Relaxed structures: ZnO

Biaxial strain was applied to ZnO in the (0001) plane. Positive strain is tensile. The atoms and the rest of the lattice relaxed, so that the only stress is the imposed one.

ZnO (P63mc), +1.2% biaxial strain in the (0001) plane, relaxed in PBE (SIESTA):
{"group": "P6_3mc", "cell": {"a": 3.31, "c": 5.216}, "sites": [["O", "2b", "1/3", "2/3", 0.3824], ["Zn", "2b", "1/3", "2/3", 0.9979]]}

ZnO (P63mc), +2.4% biaxial strain in the (0001) plane, relaxed in PBEsol (Quantum ESPRESSO):
{"group": "P6_3mc", "cell": {"a": 3.309, "c": 5.08}, "sites": [["O", "2b", "1/3", "2/3", 0.3863], ["Zn", "2b", "1/3", "2/3", 0.994]]}

ZnO (P63mc), +2.4% biaxial strain in the (0001) plane, relaxed in PBE (SIESTA):
{"group": "P6_3mc", "cell": {"a": 3.349, "c": 5.147}, "sites": [["O", "2b", "1/3", "2/3", 0.3855], ["Zn", "2b", "1/3", "2/3", 0.9948]]}

ZnO (P63mc), +3.6% biaxial strain in the (0001) plane, relaxed in PBEsol (Quantum ESPRESSO):
{"group": "P6_3mc", "cell": {"a": 3.348, "c": 5.004}, "sites": [["O", "2b", "1/3", "2/3", 0.39], ["Zn", "2b", "1/3", "2/3", 0.9903]]}

ZnO (P63mc), +3.6% biaxial strain in the (0001) plane, relaxed in PBE (SIESTA):
{"group": "P6_3mc", "cell": {"a": 3.389, "c": 5.056}, "sites": [["O", "2b", "1/3", "2/3", 0.3894], ["Zn", "2b", "1/3", "2/3", 0.9909]]}

ZnO (P63mc), +3.6% biaxial strain in the (0001) plane, other dimensions held, relaxed in PBE (SIESTA):
{"group": "P6_3mc", "cell": {"a": 3.389, "c": 5.272}, "sites": [["O", "2b", "1/3", "2/3", 0.3835], ["Zn", "2b", "1/3", "2/3", 0.9968]]}
